Relaxed structures: TaRuPtPd

One point defect at a time was put into TaRuPtPd: Ta vacancy; Ru-on-Ta antisite; Pd-on-Pt antisite. The perfect cell has 32 atoms. Its lattice was held, and the atoms relaxed.

TaRuPtPd (Pmmm), relaxed in PBEsol:
{"group": "Pmmm", "cell": {"a": 3.813, "b": 3.854, "c": 4.023}, "sites": [["Pd", "1g", 0, 0.5, 0.5], ["Pt", "1d", 0.5, 0, 0.5], ["Ru", "1f", 0.5, 0.5, 0], ["Ta", "1a", 0, 0, 0]]}

A neutral Ta vacancy in TaRuPtPd (Pmmm), 32-atom cell, relaxed in r2SCAN:
{"group": "Fmmm", "cell": {"a": 8.095, "b": 15.293, "c": 15.508}, "sites": [["Pd", "16j", 0.25, 0.25, 0.125], ["Pd", "16n", 0.2466, 0, 0.1234], ["Pt", "16k", 0.25, 0.124, 0.25], ["Pt", "16o", 0.2482, 0.1253, 0], ["Ru", "16m", 0, 0.1245, 0.3743], ["Ru", "16m", 0, 0.1261, 0.1249], ["Ta", "4b", 0, 0, 0.5], ["Ta", "8c", 0, 0.25, 0.25], ["Ta", "8h", 0, 0.2471, 0.5], ["Ta", "8i", 0, 0, 0.2506]]}

A neutral Ta vacancy in TaRuPtPd (Pmmm), 32-atom cell, relaxed in PBEsol:
{"group": "Fmmm", "cell": {"a": 8.047, "b": 15.25, "c": 15.416}, "sites": [["Pd", "16j", 0.25, 0.25, 0.125], ["Pd", "16n", 0.247, 0, 0.1237], ["Pt", "16k", 0.25, 0.1242, 0.25], ["Pt", "16o", 0.2481, 0.125, 0], ["Ru", "16m", 0, 0.1246, 0.3745], ["Ru", "16m", 0, 0.1257, 0.1246], ["Ta", "4b", 0, 0, 0.5], ["Ta", "8c", 0, 0.25, 0.25], ["Ta", "8h", 0, 0.2473, 0.5], ["Ta", "8i", 0, 0, 0.2505]]}

A neutral Ru-on-Ta antisite in TaRuPtPd (Pmmm), 32-atom cell, relaxed in r2SCAN:
{"group": "Fmmm", "cell": {"a": 8.095, "b": 15.293, "c": 15.508}, "sites": [["Pd", "16j", 0.25, 0.25, 0.1251], ["Pd", "16n", 0.2484, 0, 0.1245], ["Pt", "16k", 0.25, 0.1249, 0.25], ["Pt", "16o", 0.2492, 0.1248, 0.5], ["Ru", "4a", 0, 0, 0], ["Ru", "16m", 0, 0.1245, 0.1235], ["Ru", "16m", 0, 0.1247, 0.3745], ["Ta", "4b", 0, 0, 0.5], ["Ta", "8c", 0, 0.25, 0.25], ["Ta", "8h", 0, 0.2481, 0.5], ["Ta", "8i", 0, 0, 0.2519]]}

A neutral Ru-on-Ta antisite in TaRuPtPd (Pmmm), 32-atom cell, relaxed in PBEsol:
{"group": "Fmmm", "cell": {"a": 8.047, "b": 15.25, "c": 15.416}, "sites": [["Pd", "16j", 0.25, 0.25, 0.125], ["Pd", "16n", 0.2486, 0, 0.1245], ["Pt", "16k", 0.25, 0.1249, 0.25], ["Pt", "16o", 0.2498, 0.1247, 0.5], ["Ru", "4a", 0, 0, 0], ["Ru", "16m", 0, 0.1243, 0.1236], ["Ru", "16m", 0, 0.1248, 0.3747], ["Ta", "4b", 0, 0, 0.5], ["Ta", "8c", 0, 0.25, 0.25], ["Ta", "8h", 0, 0.2482, 0.5], ["Ta", "8i", 0, 0, 0.2516]]}

A neutral Pd-on-Pt antisite in TaRuPtPd (Pmmm), 32-atom cell, relaxed in r2SCAN:
{"group": "Fmmm", "cell": {"a": 8.095, "b": 15.293, "c": 15.508}, "sites": [["Pd", "4b", 0, 0, 0.5], ["Pd", "16m", 0, 0.1249, 0.3753], ["Pd", "16m", 0, 0.125, 0.125], ["Pt", "4a", 0, 0, 0], ["Pt", "8c", 0, 0.25, 0.25], ["Pt", "8h", 0, 0.2496, 0.5], ["Pt", "8i", 0, 0, 0.2507], ["Ru", "16j", 0.25, 0.25, 0.125], ["Ru", "16n", 0.2497, 0, 0.1249], ["Ta", "16k", 0.25, 0.1251, 0.25], ["Ta", "16o", 0.2497, 0.1249, 0]]}

A neutral Pd-on-Pt antisite in TaRuPtPd (Pmmm), 32-atom cell, relaxed in PBEsol:
{"group": "Fmmm", "cell": {"a": 8.047, "b": 15.25, "c": 15.416}, "sites": [["Pd", "4b", 0, 0, 0.5], ["Pd", "16m", 0, 0.1249, 0.3752], ["Pd", "16m", 0, 0.125, 0.125], ["Pt", "4a", 0, 0, 0], ["Pt", "8c", 0, 0.25, 0.25], ["Pt", "8h", 0, 0.2496, 0.5], ["Pt", "8i", 0, 0, 0.2506], ["Ru", "16j", 0.25, 0.25, 0.125], ["Ru", "16n", 0.2498, 0, 0.1249], ["Ta", "16k", 0.25, 0.1251, 0.25], ["Ta", "16o", 0.2499, 0.1248, 0]]}
